Mg4Cu3In (P4/mmm)

Mg4Cu3In was built from Mg4Ag3In (P4/mmm) by replacing Ag by Cu.

r2SCAN: meta-GGA DFT (our DFT code), gave the structure
HSE06: hybrid DFT (our DFT code), relaxed for itself
PBEsol: plane-wave DFT (our DFT code), relaxed for itself
PET-OMAD-S: machine-learned potential, relaxed for itself

Computing times, on virtual CPUs of a shared AMD EPYC server
Method | k-points | One run
r2SCAN (our DFT code) | 8×8×5 | 43 s on 1 CPU
r2SCAN (VASP) | 8×8×5 | not given
PBEsol (our DFT code) | 8×8×5 | 32 s on 1 CPU
r2SCAN+D3(BJ) (our DFT code) | 8×8×5 | 34 s on 1 CPU
SCAN+rVV10 (VASP) | 8×8×5 | not given
HSE06 (our DFT code) | 7×7×4 | 52 s on 4 CPUs
PET-OMAD-S | n/a | under 1 s on 1 CPU
One run is the wall time to compute the 8-atom cell from scratch, at fixed geometry with those k-points, plus any analysis of its bands, orbitals and charges, which differs between methods.

HSE06 tends to make a metal's bands too wide and its moments too large, so a GGA is often nearer to measurement. The density of states is a broadened average over interpolated bands, and can be 20% or more from the value at the Fermi level itself.

The crystal is tetragonal (P4/mmm). Its primitive cell in POSCAR format:
Mg4Cu3In
1.0
4.4434 0 0
0 4.4434 0
0 0 6.8388
Mg Cu In
4 3 1
Direct
0 0.5 0.2266
0 0.5 0.7734
0.5 0 0.2266
0.5 0 0.7734
0 0 0
0 0 0.5
0.5 0.5 0
0.5 0.5 0.5

Property | r2SCAN | HSE06 | PBEsol | PET-OMAD-S
Formation energy (eV/atom) | −0.053 | −0.084 | −0.045 | −0.053
Volume per atom (Å³) | 16.88 | 17.41 | 16.70 | 16.70
Bulk modulus (GPa) | n/a | 60 | 65 | 63
Density of states at E_F (states/eV per atom) | 0.26 | 0.27 | 0.28 | n/a
Highest phonon at Γ (cm⁻¹) | n/a | 282 | 289 | 293

It has no band gap in r2SCAN. It has none in HSE06 either.

At 0 K, HSE06 finds no imaginary vibration at the zone centre, though PET-OMAD-S finds it unstable, with imaginary vibration in a supercell of 32 atoms (down to 46i cm⁻¹).